Relaxed structures: EuZn2Sn2

Films of EuZn2Sn2 with (100) faces were cut to different thicknesses. Each has the bulk's composition, and bare surfaces. The in-plane lattice was held at the bulk's, and all atoms relaxed.

EuZn2Sn2 (P4/nmm), spin-polarized, relaxed in PBEsol:
{"group": "P4/nmm", "origin": 2, "cell": {"a": 4.528, "c": 11.128}, "sites": [["Eu", "2c", 0.25, 0.25, 0.7569], ["Sn", "2b", 0.25, 0.75, 0.5], ["Sn", "2c", 0.25, 0.25, 0.1322], ["Zn", "2a", 0.25, 0.75, 0], ["Zn", "2c", 0.25, 0.25, 0.3611]]}

EuZn2Sn2 (P4/nmm), spin-polarized, relaxed in r2SCAN:
{"group": "P4/nmm", "origin": 2, "cell": {"a": 4.583, "c": 11.24}, "sites": [["Eu", "2c", 0.25, 0.25, 0.7573], ["Sn", "2b", 0.25, 0.75, 0.5], ["Sn", "2c", 0.25, 0.25, 0.1319], ["Zn", "2a", 0.25, 0.75, 0], ["Zn", "2c", 0.25, 0.25, 0.3614]]}

The (100) surface of EuZn2Sn2 (P4/nmm), 4.5 Å film, spin-polarized, relaxed in PBEsol:
10
Lattice="4.5277 0 0 0 11.1279 0 0 0 15.2637" pbc="T T F"
Sn 2.264 5.711 6.137
Sn 0 1.651 6.424
Zn 0 4.364 6.496
Zn 2.264 0.185 6.869
Eu 0 7.988 6.861
Eu 2.264 3.14 8.402
Zn 0 10.943 8.395
Zn 2.264 6.764 8.768
Sn 2.264 9.477 8.84
Sn 0 5.417 9.126

The (100) surface of EuZn2Sn2 (P4/nmm), 4.5 Å film, spin-polarized, relaxed in r2SCAN:
10
Lattice="4.5835 0 0 0 11.2363 0 0 0 15.2637" pbc="T T F"
Sn 2.292 5.712 6.112
Sn 0 1.66 6.474
Zn 0 4.395 6.513
Zn 2.292 0.209 6.846
Eu 0 8.058 6.78
Zn 0 11.028 8.417
Eu 2.292 3.178 8.484
Zn 2.292 6.841 8.75
Sn 2.292 9.576 8.789
Sn 0 5.524 9.152

The (100) surface of EuZn2Sn2 (P4/nmm), 6.8 Å film, spin-polarized, relaxed in PBEsol:
15
Lattice="4.5277 0 0 0 11.1279 0 0 0 17.5274" pbc="T T F"
Sn 0 1.424 6.195
Sn 2.264 5.627 6.243
Zn 0 4.05 6.418
Eu 0 8.16 6.721
Zn 2.264 0.246 6.822
Zn 0 0.286 8.764
Eu 2.264 2.891 8.764
Sn 0 5.4 8.764
Zn 2.264 6.871 8.764
Sn 2.264 9.525 8.764
Zn 2.264 0.246 10.705
Eu 0 8.16 10.807
Zn 0 4.05 11.109
Sn 0 1.424 11.332
Sn 2.264 5.627 11.285

The (100) surface of EuZn2Sn2 (P4/nmm), 6.8 Å film, spin-polarized, relaxed in r2SCAN:
15
Lattice="4.5835 0 0 0 11.2363 0 0 0 17.5274" pbc="T T F"
Sn 0 1.431 6.192
Sn 2.292 5.666 6.221
Zn 0 4.084 6.404
Eu 0 8.248 6.667
Zn 2.292 0.253 6.793
Zn 0 0.284 8.764
Eu 2.292 2.92 8.764
Sn 0 5.466 8.764
Zn 2.292 6.943 8.764
Sn 2.292 9.632 8.764
Zn 2.292 0.253 10.735
Eu 0 8.248 10.861
Zn 0 4.084 11.123
Sn 0 1.431 11.336
Sn 2.292 5.666 11.307

The (100) surface of EuZn2Sn2 (P4/nmm), 9.1 Å film, spin-polarized, relaxed in PBEsol:
20
Lattice="4.5277 0 0 0 11.1279 0 0 0 19.7911" pbc="T T F"
Sn 2.264 5.659 6.241
Sn 0 1.414 6.307
Zn 0 4.057 6.375
Zn 2.264 0.128 6.659
Eu 0 8.328 6.753
Zn 0 0.09 8.722
Eu 2.264 2.816 8.731
Sn 0 5.482 8.681
Zn 2.264 7.015 8.725
Sn 2.264 9.615 8.776
Sn 0 1.513 11.015
Zn 0 4.113 11.066
Sn 2.264 5.645 11.11
Eu 0 8.312 11.06
Zn 2.264 11.038 11.069
Eu 2.264 2.8 13.038
Zn 0 11 13.132
Zn 2.264 7.071 13.417
Sn 0 5.469 13.55
Sn 2.264 9.714 13.484

The (100) surface of EuZn2Sn2 (P4/nmm), 9.1 Å film, spin-polarized, relaxed in r2SCAN:
20
Lattice="4.5835 0 0 0 11.2363 0 0 0 19.7911" pbc="T T F"
Sn 2.292 5.682 6.207
Sn 0 1.421 6.304
Zn 0 4.085 6.354
Zn 2.292 0.157 6.619
Eu 0 8.391 6.675
Zn 0 0.091 8.742
Eu 2.292 2.843 8.722
Sn 0 5.541 8.666
Zn 2.292 7.079 8.713
Sn 2.292 9.71 8.726
Zn 2.292 11.145 11.049
Sn 0 1.527 11.065
Zn 0 4.158 11.078
Sn 2.292 5.695 11.125
Eu 0 8.394 11.069
Eu 2.292 2.845 13.116
Zn 0 11.08 13.172
Zn 2.292 7.152 13.438
Sn 2.292 9.815 13.487
Sn 0 5.554 13.584
